Crystal record: Pt4Cu3Sn (I4/mmm)

The starting structure is a calculated one from the Alexandria database (agm006066382).

Method
Structure relaxed by r2SCAN in our DFT code. Also run on that structure: the hybrid HSE06 (our DFT code). Relaxed separately: PBEsol (our DFT code) and the machine-learned potential SevenNet-0.

Computing times, on virtual CPUs of a shared Intel Xeon server
Method | k-points | One run
r2SCAN (our DFT code) | 9×9×9 | 2.1 min on 1 CPU
r2SCAN (GPAW) | 9×9×9 | not given
PBEsol (our DFT code) | 9×9×9 | 82 s on 1 CPU
HSE06 (our DFT code) | 9×9×9 | 62 s on 16 CPUs
SevenNet-0 | n/a | under 1 s on 1 CPU
One run is the wall time to compute the 8-atom cell from scratch, at fixed geometry with those k-points, plus any analysis of its bands, orbitals and charges, which differs between methods.

HSE06 tends to make a metal's bands too wide and its moments too large, so a GGA is often nearer to measurement. The density of states is a broadened average over interpolated bands, and can be 20% or more from the value at the Fermi level itself.

Structure
data_Pt4Cu3Sn
_symmetry_space_group_name_H-M 'I4/mmm'
_symmetry_Int_Tables_number 139
_cell_length_a 4.03
_cell_length_b 4.03
_cell_length_c 14.198
_cell_angle_alpha 90
_cell_angle_beta 90
_cell_angle_gamma 90
loop_
_atom_site_label
_atom_site_fract_x
_atom_site_fract_y
_atom_site_fract_z
Cu1 0 0 0
Cu2 0 0 0.2488
Sn1 0 0 0.5
Pt1 0 0.5 0.1305

Properties
Formation energy (eV/atom): r2SCAN gives −0.303, PBEsol gives −0.282, SevenNet-0 gives −0.277
Volume per atom (Å³): r2SCAN gives 14.41, PBEsol gives 14.20, SevenNet-0 gives 14.86
Bulk modulus (GPa): PBEsol gives 216, SevenNet-0 gives 193
Density of states at E_F (states/eV per atom): r2SCAN gives 0.32, HSE06 gives 0.25, PBEsol gives 0.34
Shear modulus (GPa): PBEsol gives 68, SevenNet-0 gives 46
Debye temperature from elasticity (K): PBEsol gives 287, SevenNet-0 gives 238
Highest phonon at Γ (cm⁻¹): PBEsol gives 226, SevenNet-0 gives 176

It has no band gap in r2SCAN, and the states at the Fermi level are mainly Pt d and Cu d. It has none in HSE06 either.

Stability
At 0 K, PBEsol finds no imaginary vibration at the zone centre.